Relaxed structures: Ge5Si5C2

In Ge5Si5C2, one Si atom in 10 (site 5 of 5) was replaced by P, Ga or As. All runs used one cell of 24 atoms, in which the atoms and the lattice relaxed.

Ge5Si5C2 (P1), relaxed in r2SCAN:
24
Lattice="-0.0004 -7.2846 -0.0002 2.1714 -3.6423 -6.0514 7.4328 -1.8206 5.9918" pbc="T T T"
Ge 2.588 -9.105 -4.819
Ge 2.588 -5.463 -4.818
Ge 2.711 -7.285 -3.309
Ge 2.712 -3.642 -3.309
Si 4.964 -10.927 -2.866
Si 4.964 -7.284 -2.866
C 1.551 -7.284 -1.639
C 1.552 -3.642 -1.639
Ge 5.193 -9.105 -1.436
Ge 5.194 -5.463 -1.436
Ge 7.475 -9.106 -0.79
Ge 7.475 -5.464 -0.79
Si 1.96 -5.463 -0.632
Si 1.96 -1.821 -0.632
C 3.794 -9.105 0.112
C 3.795 -5.463 0.112
Si 7.834 -10.928 0.511
Si 7.834 -7.285 0.511
Si 4.106 -7.284 1.176
Si 4.106 -3.642 1.176
Si 6.359 -7.284 2.214
Si 6.36 -3.641 2.214
Ge 6.997 -9.105 3.585
Ge 6.997 -5.463 3.585

Ge5Si5C2 (P1), relaxed in PBEsol:
24
Lattice="-0.0002 -7.2157 -0.0004 2.1888 -3.6081 -6.0524 7.4131 -1.8034 5.9644" pbc="T T T"
Ge 2.619 -9.021 -4.837
Ge 2.619 -5.413 -4.837
Ge 2.723 -7.217 -3.292
Ge 2.723 -3.609 -3.292
Si 4.99 -10.824 -2.898
Si 4.99 -7.216 -2.898
C 1.562 -7.216 -1.633
C 1.562 -3.608 -1.633
Ge 5.183 -9.02 -1.438
Ge 5.183 -5.412 -1.438
Ge 7.477 -9.019 -0.822
Ge 7.477 -5.411 -0.822
Si 1.967 -5.412 -0.654
Si 1.967 -1.804 -0.654
C 3.788 -9.019 0.101
C 3.788 -5.412 0.101
Si 7.825 -10.823 0.516
Si 7.825 -7.215 0.516
Si 4.088 -7.215 1.136
Si 4.088 -3.608 1.137
Si 6.321 -7.215 2.196
Si 6.321 -3.607 2.196
Ge 7.002 -9.019 3.572
Ge 7.002 -5.411 3.572

Ge5Si5C2 (P1), relaxed in HSE06:
24
Lattice="-0.0002 -7.2699 0 2.1707 -3.6349 -6.0501 7.4268 -1.8173 5.9896" pbc="T T T"
Ge 2.588 -9.087 -4.816
Ge 2.588 -5.452 -4.816
Ge 2.701 -7.27 -3.303
Ge 2.701 -3.635 -3.303
Si 4.955 -10.904 -2.87
Si 4.955 -7.27 -2.87
C 1.55 -7.27 -1.634
C 1.55 -3.635 -1.634
Ge 5.185 -9.087 -1.435
Ge 5.185 -5.452 -1.435
Ge 7.468 -9.089 -0.795
Ge 7.468 -5.454 -0.795
Si 1.961 -5.452 -0.632
Si 1.961 -1.817 -0.632
C 3.795 -9.087 0.11
C 3.795 -5.452 0.11
Si 7.829 -10.906 0.507
Si 7.829 -7.271 0.507
Si 4.103 -7.269 1.173
Si 4.103 -3.634 1.173
Si 6.36 -7.269 2.211
Si 6.36 -3.634 2.211
Ge 7.002 -9.087 3.587
Ge 7.002 -5.452 3.587

P substituting for Si (site 5 of 5) in Ge5Si5C2 (P1), 1 in 10, relaxed in r2SCAN:
24
Lattice="0.0739 -7.7384 0.0278 2.1679 -3.8681 -5.8941 7.4152 -2.0324 5.8941" pbc="T T T"
Ge 2.744 -5.952 -4.739
Ge 2.63 -9.665 -4.573
Ge 2.754 -3.954 -3.289
Ge 2.656 -7.749 -3.08
Si 5.097 -11.648 -2.769
Si 4.929 -7.866 -2.626
C 1.384 -7.073 -1.812
C 1.615 -4.002 -1.553
Ge 5.199 -5.844 -1.396
Ge 5.182 -9.819 -1.253
Ge 7.509 -9.798 -0.659
Ge 7.475 -5.852 -0.668
Si 1.925 -5.717 -0.647
P 2.143 -2.409 -0.647
C 3.791 -5.768 0.143
C 3.772 -2.6 0.108
Si 7.939 -7.826 0.472
Si 7.86 -11.689 0.615
Si 4.185 -7.377 1.201
Si 4.111 -4.081 1.242
Si 6.38 -7.63 2.131
Si 6.36 -3.889 2.334
Ge 6.967 -9.52 3.484
Ge 7.079 -5.843 3.566

P substituting for Si (site 5 of 5) in Ge5Si5C2 (P1), 1 in 10, relaxed in PBEsol:
24
Lattice="0.0989 -7.7336 0.0293 2.188 -3.8712 -5.8493 7.3948 -2.0566 5.8314" pbc="T T T"
Ge 2.81 -6.005 -4.685
Ge 2.68 -9.679 -4.533
Ge 2.772 -3.981 -3.261
Ge 2.657 -7.806 -2.986
Si 5.164 -11.627 -2.778
Si 4.954 -7.869 -2.611
C 1.379 -7.042 -1.792
C 1.637 -3.985 -1.541
Ge 5.194 -5.826 -1.404
Ge 5.211 -9.81 -1.234
Ge 7.545 -9.835 -0.665
Ge 7.469 -5.897 -0.66
Si 1.946 -5.688 -0.651
P 2.167 -2.392 -0.673
C 3.79 -5.755 0.117
C 3.779 -2.609 0.104
Si 7.974 -7.864 0.48
Si 7.872 -11.721 0.62
Si 4.176 -7.422 1.089
Si 4.105 -4.103 1.213
Si 6.349 -7.628 2.08
Si 6.329 -3.904 2.33
Ge 6.956 -9.51 3.437
Ge 7.101 -5.861 3.52

P substituting for Si (site 5 of 5) in Ge5Si5C2 (P1), 1 in 10, relaxed in HSE06:
24
Lattice="0.0748 -7.7421 0.0188 2.1682 -3.8771 -5.8826 7.4163 -2.0274 5.8763" pbc="T T T"
Ge 2.763 -5.976 -4.735
Ge 2.631 -9.673 -4.568
Ge 2.741 -3.973 -3.288
Ge 2.639 -7.782 -3.044
Si 5.086 -11.66 -2.777
Si 4.923 -7.867 -2.635
C 1.369 -7.052 -1.825
C 1.617 -4.001 -1.553
Ge 5.197 -5.852 -1.395
Ge 5.188 -9.822 -1.264
Ge 7.513 -9.823 -0.671
Ge 7.474 -5.868 -0.666
Si 1.92 -5.71 -0.659
P 2.156 -2.41 -0.668
C 3.786 -5.773 0.128
C 3.781 -2.591 0.102
Si 7.956 -7.854 0.456
Si 7.859 -11.712 0.609
Si 4.189 -7.343 1.21
Si 4.11 -4.078 1.226
Si 6.397 -7.621 2.106
Si 6.357 -3.884 2.33
Ge 6.966 -9.513 3.464
Ge 7.093 -5.838 3.556

Ga substituting for Si (site 5 of 5) in Ge5Si5C2 (P1), 1 in 10, relaxed in r2SCAN:
24
Lattice="0.0015 -7.229 0.0007 2.2043 -3.6144 -6.0981 7.4444 -1.8094 6.0034" pbc="T T T"
Ge 2.641 -9.036 -4.857
Ge 2.616 -5.424 -4.91
Ge 2.703 -7.183 -3.314
Ge 2.704 -3.661 -3.318
Si 4.979 -10.846 -2.916
Si 4.982 -7.23 -2.909
C 1.535 -7.116 -1.695
C 1.547 -3.729 -1.695
Ge 5.232 -9.041 -1.435
Ge 5.21 -5.42 -1.443
Ge 7.544 -9.037 -0.849
Ge 7.521 -5.419 -0.825
Si 1.953 -5.42 -0.703
Ga 1.981 -1.814 -0.678
C 3.802 -5.424 0.089
C 3.931 -9.042 0.158
Si 7.873 -10.836 0.523
Si 7.842 -7.233 0.528
Si 4.123 -7.252 1.168
Si 4.148 -3.593 1.185
Si 6.322 -7.219 2.196
Si 6.399 -3.626 2.237
Ge 7.024 -9.003 3.591
Ge 7.055 -5.457 3.592

Ga substituting for Si (site 5 of 5) in Ge5Si5C2 (P1), 1 in 10, relaxed in PBEsol:
24
Lattice="0.0002 -7.1809 0.0011 2.2108 -3.5896 -6.0952 7.4306 -1.7964 5.9873" pbc="T T T"
Ge 2.664 -8.972 -4.855
Ge 2.629 -5.39 -4.929
Ge 2.704 -7.125 -3.303
Ge 2.701 -3.647 -3.313
Si 4.98 -10.774 -2.938
Si 4.989 -7.176 -2.928
C 1.538 -7.069 -1.687
C 1.551 -3.702 -1.689
Ge 5.222 -8.98 -1.44
Ge 5.207 -5.379 -1.44
Ge 7.537 -8.979 -0.866
Ge 7.519 -5.386 -0.826
Si 1.959 -5.383 -0.706
Ga 1.991 -1.8 -0.7
C 3.924 -8.98 0.147
C 3.797 -5.385 0.085
Si 7.869 -10.76 0.533
Si 7.825 -7.195 0.541
Si 4.105 -7.198 1.14
Si 4.135 -3.572 1.156
Si 6.288 -7.17 2.194
Si 6.374 -3.599 2.229
Ge 7.02 -8.942 3.594
Ge 7.056 -5.419 3.588

Ga substituting for Si (site 5 of 5) in Ge5Si5C2 (P1), 1 in 10, relaxed in HSE06:
24
Lattice="-0.0016 -7.1958 -0.0001 2.2031 -3.5975 -6.1098 7.444 -1.7972 6.0141" pbc="T T T"
Ge 2.641 -8.992 -4.872
Ge 2.611 -5.399 -4.93
Ge 2.698 -7.145 -3.307
Ge 2.7 -3.65 -3.313
Si 4.973 -10.793 -2.93
Si 4.98 -7.192 -2.921
C 1.53 -7.08 -1.698
C 1.544 -3.712 -1.699
Ge 5.226 -8.997 -1.434
Ge 5.206 -5.391 -1.439
Ge 7.541 -8.999 -0.859
Ge 7.519 -5.395 -0.827
Si 1.955 -5.393 -0.707
Ga 1.989 -1.803 -0.688
C 3.801 -5.395 0.09
C 3.931 -8.997 0.156
Si 7.869 -10.786 0.532
Si 7.835 -7.206 0.534
Si 4.118 -7.213 1.162
Si 4.145 -3.576 1.179
Si 6.315 -7.181 2.198
Si 6.395 -3.603 2.241
Ge 7.025 -8.954 3.601
Ge 7.06 -5.429 3.599

As substituting for Si (site 5 of 5) in Ge5Si5C2 (P1), 1 in 10, relaxed in r2SCAN:
24
Lattice="0.0711 -7.5288 0.0576 2.1832 -3.7376 -5.9826 7.4515 -2.0036 5.9967" pbc="T T T"
Ge 2.676 -5.707 -4.767
Ge 2.649 -9.394 -4.649
Ge 2.753 -3.809 -3.296
Ge 2.707 -7.485 -3.184
Si 5.075 -11.364 -2.726
Si 4.972 -7.603 -2.69
C 1.434 -6.96 -1.808
C 1.599 -3.932 -1.613
Ge 5.278 -9.505 -1.304
Ge 5.21 -5.694 -1.345
Ge 7.578 -9.527 -0.668
Ge 7.511 -5.688 -0.695
As 2.068 -2.091 -0.678
Si 1.951 -5.598 -0.629
C 3.798 -5.676 0.167
C 3.992 -9.639 0.313
Si 7.933 -7.601 0.515
Si 7.907 -11.368 0.666
Si 4.161 -7.579 1.237
Si 4.157 -3.883 1.299
Si 6.396 -7.55 2.189
Si 6.413 -3.839 2.359
Ge 7.024 -9.347 3.6
Ge 7.085 -5.769 3.627

As substituting for Si (site 5 of 5) in Ge5Si5C2 (P1), 1 in 10, relaxed in PBEsol:
24
Lattice="0.0936 -7.5191 0.0577 2.204 -3.7388 -5.9507 7.4306 -2.0239 5.9433" pbc="T T T"
Ge 2.737 -5.728 -4.76
Ge 2.697 -9.395 -4.622
Ge 2.765 -3.826 -3.276
Ge 2.714 -7.493 -3.14
Si 5.128 -11.364 -2.741
Si 4.996 -7.616 -2.69
C 1.437 -6.932 -1.801
C 1.624 -3.922 -1.596
Ge 5.297 -9.512 -1.298
Ge 5.205 -5.697 -1.344
Ge 7.605 -9.545 -0.68
Ge 7.51 -5.7 -0.697
As 2.104 -2.084 -0.716
Si 1.97 -5.581 -0.632
C 3.801 -5.674 0.162
C 4.018 -9.654 0.307
Si 7.953 -7.614 0.509
Si 7.913 -11.371 0.68
Si 4.159 -7.58 1.171
Si 4.145 -3.902 1.257
Si 6.375 -7.548 2.15
Si 6.374 -3.86 2.361
Ge 7.023 -9.34 3.563
Ge 7.11 -5.788 3.597

As substituting for Si (site 5 of 5) in Ge5Si5C2 (P1), 1 in 10, relaxed in HSE06:
24
Lattice="0.0677 -7.4998 0.0565 2.1813 -3.7232 -5.9878 7.448 -1.9916 6.0003" pbc="T T T"
Ge 2.676 -5.684 -4.776
Ge 2.646 -9.358 -4.653
Ge 2.742 -3.796 -3.293
Ge 2.699 -7.455 -3.185
Si 5.061 -11.321 -2.732
Si 4.964 -7.57 -2.7
C 1.434 -6.946 -1.8
C 1.597 -3.912 -1.611
Ge 5.27 -9.465 -1.308
Ge 5.203 -5.673 -1.342
Ge 7.57 -9.493 -0.674
Ge 7.504 -5.659 -0.702
As 2.066 -2.074 -0.685
Si 1.951 -5.577 -0.627
C 3.796 -5.661 0.168
C 3.982 -9.578 0.305
Si 7.931 -7.57 0.507
Si 7.899 -11.323 0.672
Si 4.158 -7.552 1.234
Si 4.153 -3.86 1.297
Si 6.4 -7.518 2.18
Si 6.41 -3.82 2.362
Ge 7.02 -9.304 3.604
Ge 7.088 -5.748 3.633
